Relaxed structures: Sc2InN3

In Sc2InN3, one N atom in 12 (next to 3 In and 3 Sc) was replaced by C or O. All runs used one cell of 24 atoms, in which the atoms and the lattice relaxed.

C substituting for N (next to 3 In and 3 Sc) in Sc2InN3 (P-3m1), 1 in 12, relaxed in PBEsol (VASP):
{"group": "P3m1", "cell": {"a": 6.461, "c": 7.806}, "sites": [["C", "1a", 0, 0, 0.1704], ["In", "1c", "2/3", "1/3", 0.9998], ["In", "3d", 0.1656, 0.3312, 0.0018], ["N", "1b", "1/3", "2/3", 0.828], ["N", "1c", "2/3", "1/3", 0.4998], ["N", "3d", 0.1673, 0.3345, 0.5007], ["N", "3d", 0.3362, 0.1681, 0.819], ["N", "3d", 0.5002, 0.0004, 0.1772], ["Sc", "1a", 0, 0, 0.6648], ["Sc", "1b", "1/3", "2/3", 0.3345], ["Sc", "3d", 0.0001, 0.5001, 0.6666], ["Sc", "3d", 0.3353, 0.1676, 0.3356]]}

O substituting for N (next to 3 In and 3 Sc) in Sc2InN3 (P-3m1), 1 in 12, relaxed in PBEsol (VASP):
{"group": "P3m1", "cell": {"a": 6.424, "c": 7.817}, "sites": [["In", "1c", "2/3", "1/3", 0.0008], ["In", "3d", 0.17, 0.3401, 0.9946], ["N", "1b", "1/3", "2/3", 0.8205], ["N", "1c", "2/3", "1/3", 0.4988], ["N", "3d", 0.0008, 0.5004, 0.1734], ["N", "3d", 0.1659, 0.3319, 0.4993], ["N", "3d", 0.3311, 0.1656, 0.8295], ["O", "1a", 0, 0, 0.1819], ["Sc", "1a", 0, 0, 0.6632], ["Sc", "1b", "1/3", "2/3", 0.3361], ["Sc", "3d", 0.0007, 0.5004, 0.6632], ["Sc", "3d", 0.3372, 0.1686, 0.3394]]}
